Relaxed structures: La6SbTe3S2

In La6SbTe3S2, one S atom in 6 was replaced by P or Se. All runs used one cell of 36 atoms, in which the atoms and the lattice relaxed.

La6SbTe3S2 (C2/m), relaxed in r2SCAN+D4:
{"group": "C2/m", "cell": {"a": 7.633, "b": 13.224, "c": 7.83, "beta": 109.07}, "sites": [["La", "4i", 0.2233, 0.5, 0.2184], ["La", "8j", 0.2489, 0.1745, 0.2225], ["S", "4g", 0, 0.3322, 0], ["Sb", "2a", 0, 0, 0], ["Te", "2d", 0, 0.5, 0.5], ["Te", "4h", 0, 0.1608, 0.5]]}

P substituting for S in La6SbTe3S2 (C2/m), 1 in 6, relaxed in r2SCAN:
36
Lattice="1.2675 -6.6446 7.4333 1.2675 6.6446 7.4333 -10.2391 0 7.4395" pbc="T T T"
Te -1.284 -2.139 3.718
Te -5.114 0.005 3.721
Te -1.284 2.138 3.718
La -0.068 -4.323 5.777
La -3.921 -2.306 5.785
La -7.558 -0.019 5.804
La 0.111 -0.009 5.805
La -3.895 2.317 5.785
La -0.079 4.332 5.778
S -2.567 -4.417 7.44
Sb -2.562 0.003 7.442
S 1.266 2.228 7.428
S -2.569 4.415 7.44
La -1.221 -2.313 9.09
La -5.249 -0.019 9.071
La -1.233 2.322 9.092
Te -3.843 -2.145 11.162
Te -7.693 0.005 11.154
Te -0.017 0.003 11.151
Te -3.838 2.14 11.154
La -6.481 -2.313 13.21
La -2.453 -0.007 13.246
La -6.455 2.328 13.211
S -5.136 -4.415 14.871
S -8.971 -2.229 14.868
Sb -5.136 -0.007 14.871
Sb 2.529 0.003 14.86
P -5.136 4.418 14.871
La -7.645 -4.328 16.523
La -3.791 -2.313 16.532
La -7.819 -0.007 16.496
La -0.144 -0.009 16.497
La -3.817 2.328 16.53
La -7.619 4.338 16.523
Te -6.43 -2.145 18.579
Te -6.434 2.14 18.587

P substituting for S in La6SbTe3S2 (C2/m), 1 in 6, relaxed in PBEsol:
36
Lattice="1.2464 -6.5343 7.3249 1.2464 6.5343 7.3249 -10.0687 0 7.3309" pbc="T T T"
Te -1.263 -2.08 3.663
Te -5.028 0 3.671
Te -1.263 2.079 3.663
La -0.074 -4.241 5.679
La -3.85 -2.281 5.687
La -7.422 -0.005 5.717
La 0.124 -0.007 5.722
La -3.84 2.29 5.689
La -0.083 4.247 5.681
S -2.522 -4.339 7.332
Sb -2.519 0.003 7.334
S 1.243 2.195 7.32
S -2.526 4.336 7.331
La -5.172 -0.005 8.941
La -4.984 -4.245 8.981
La -1.195 -2.287 8.971
La -1.205 2.293 8.973
La -4.97 4.249 8.979
Te -3.78 -2.086 10.997
Te -7.566 0 10.987
Te -0.016 0.002 10.988
Te -3.774 2.085 10.996
La -6.378 -2.286 13.004
La -6.363 2.29 13.002
La -2.397 -0.005 13.054
Sb 2.487 0.003 14.643
S -5.051 -4.334 14.654
S -8.822 -2.198 14.651
Sb -5.051 -0.006 14.654
P -5.051 4.339 14.654
La -7.508 -4.245 16.294
La -7.704 -0.005 16.253
La -0.157 -0.007 16.255
La -7.498 4.253 16.296
Te -6.321 -2.086 18.311
Te -6.327 2.085 18.312

Se substituting for S in La6SbTe3S2 (C2/m), 1 in 6, relaxed in r2SCAN:
36
Lattice="1.2693 -6.6527 7.4281 1.2693 6.6527 7.4281 -10.249 0 7.4334" pbc="T T T"
Te -1.285 -2.145 3.715
Te -5.102 -0.021 3.74
Te -1.285 2.139 3.715
La -0.067 -4.333 5.783
La -3.833 -2.331 5.762
La 0.111 -0.001 5.811
La -7.592 0.07 5.771
La -3.905 2.331 5.787
La -0.079 4.332 5.777
S -2.557 -4.43 7.437
S 1.269 -2.23 7.424
Sb -2.571 0.001 7.436
S 1.256 2.223 7.421
S -2.569 4.423 7.434
La -1.222 -2.321 9.081
La -5.227 0.07 9.092
La -1.234 2.32 9.075
Te -3.853 -2.14 11.144
Te -7.717 -0.021 11.123
Te -0.016 0.004 11.143
Te -3.845 2.161 11.166
La -6.479 -2.319 13.211
La -2.449 -0.007 13.241
La -6.527 2.259 13.167
S -5.14 -4.409 14.86
Sb -5.14 0.003 14.86
Se -5.14 4.419 14.86
La -7.645 -4.322 16.504
La -3.802 -2.319 16.509
La -7.832 -0.007 16.479
La -0.142 -0.001 16.476
La -7.717 4.322 16.529
La -3.753 2.259 16.552
Te -6.427 -2.14 18.575
Te -6.435 2.161 18.553
Sb -7.71 0.001 22.283

Se substituting for S in La6SbTe3S2 (C2/m), 1 in 6, relaxed in PBEsol:
36
Lattice="1.2469 -6.5429 7.3198 1.2469 6.5429 7.3198 -10.0776 0 7.3267" pbc="T T T"
Te -1.264 -2.087 3.661
Te -5.012 -0.025 3.689
Te -1.264 2.079 3.661
La -0.072 -4.25 5.683
La -3.775 -2.305 5.669
La 0.121 -0.003 5.725
La -7.447 0.071 5.689
La -0.083 4.248 5.678
S -2.511 -4.354 7.33
S 1.246 -2.199 7.316
Sb -2.529 0.002 7.33
S 1.23 2.189 7.312
S -2.527 4.344 7.326
La -4.931 -4.311 9.008
La -1.198 -2.295 8.964
La -5.158 0.071 8.96
La -1.209 2.293 8.959
Te -3.791 -2.079 10.982
Te -7.594 -0.025 10.96
Te -0.017 0.004 10.981
Te -3.782 2.105 11.006
La -2.601 -4.24 13.009
La -6.378 -2.289 13.004
La -2.395 -0.004 13.049
La -6.428 2.232 12.961
S -5.056 -4.326 14.644
Sb -5.056 0.005 14.644
Se -5.056 4.338 14.644
La -7.716 -0.004 16.239
La -0.155 -0.003 16.236
La -7.511 -4.24 16.28
La -3.734 -2.289 16.284
La -7.584 4.238 16.299
Te -6.321 -2.079 18.306
Te -6.33 2.105 18.283
Sb -7.582 0.002 21.958

Se substituting for S in La6SbTe3S2 (C2/m), 1 in 6, relaxed in r2SCAN+D4:
36
Lattice="1.2651 -6.6301 7.4023 1.2651 6.6301 7.4023 -10.2145 0 7.4075" pbc="T T T"
Te -1.281 -2.134 3.702
Te -5.084 -0.022 3.728
Te -1.281 2.129 3.702
La -3.821 -2.323 5.74
La -7.565 0.069 5.75
La -0.067 -4.317 5.759
La 0.112 -0.001 5.789
La -3.893 2.323 5.764
La -0.079 4.316 5.753
S -2.548 -4.414 7.411
S 1.264 -2.224 7.399
Sb -2.562 0.002 7.411
S 1.252 2.216 7.395
S -2.561 4.407 7.408
La -1.229 2.313 9.048
La -1.218 -2.314 9.053
La -5.211 0.069 9.062
Te -3.84 -2.13 11.105
Te -7.692 -0.022 11.084
Te -0.016 0.004 11.104
Te -3.832 2.151 11.128
La -6.505 2.252 13.118
La -6.457 -2.311 13.161
La -2.44 -0.007 13.194
S -5.123 -4.393 14.808
Sb -5.123 0.003 14.808
Se -5.123 4.403 14.808
La -7.806 -0.007 16.422
La -0.143 -0.001 16.42
La -7.618 -4.307 16.45
La -3.788 -2.311 16.455
La -3.74 2.252 16.498
La -7.69 4.307 16.474
Te -6.405 -2.13 18.511
Te -6.414 2.151 18.488
Sb -7.684 0.002 22.205
